Crystal record: CdCrO2 (P21/m)

This crystal was built from CdSnO2 (P21/m; itself made from SnO by substitution) by replacing Sn by Pb, then replacing Pb by Cr.

Method
PBEsol: plane-wave DFT (GPAW), gave the structure
HSE06: hybrid DFT (VASP), at the PBEsol geometry
rSCAN: meta-GGA DFT (VASP), at the PBEsol geometry
PBE: plane-wave DFT (VASP), relaxed for itself

Computing times, on virtual CPUs of a shared server
Method | k-points | One run
PBEsol (GPAW) | 8×10×5 | 5.2 min on 8 CPUs
PBE (VASP) | 8×10×5 | not given
rSCAN (VASP) | 8×10×5 | not given
HSE06 (VASP) | 5×5×3 | not given
One run is the wall time to compute the 8-atom cell from scratch, at fixed geometry with those k-points, plus any analysis of its bands, orbitals and charges, which differs between methods.

An atom moved by 1.1 Å as the cell relaxed, so its bonds may not be those that it was built with. The cell's proportions changed by 31% as it relaxed. The density of states is a broadened average over interpolated bands, and can be 20% or more from the value at the Fermi level itself. The spins were started parallel, and another order may lie lower.

Structure
The crystal is monoclinic (P21/m). Its primitive cell in POSCAR format:
CdCrO2
1.0
4.0158 0 -1.4511
0 3.8178 0
-2.0879 0 8.1042
O Cd Cr
4 2 2
Direct
0.9414 0.25 0.345
0.0586 0.75 0.655
0.0033 0.25 0.8956
0.9967 0.75 0.1044
0.6628 0.75 0.3315
0.3372 0.25 0.6685
0.01 0.75 0.8675
0.99 0.25 0.1325

Properties
Formation energy (eV/atom): PBE gives −1.137
Spin moment per atom (μB): PBEsol gives 0.87, HSE06 gives 1.00, rSCAN gives 0.92, PBE gives 0.91
Volume per atom (Å³): PBEsol gives 14.09, PBE gives 15.06
Density of states at E_F (states/eV per atom): PBEsol gives 0.36, rSCAN gives 0.24, PBE gives 0.35

It has no band gap in PBEsol, and the states at the Fermi level are mainly Cr d. The machine-learned potential MACE-MPA-0 has no result, as it relaxes the crystal to another structure.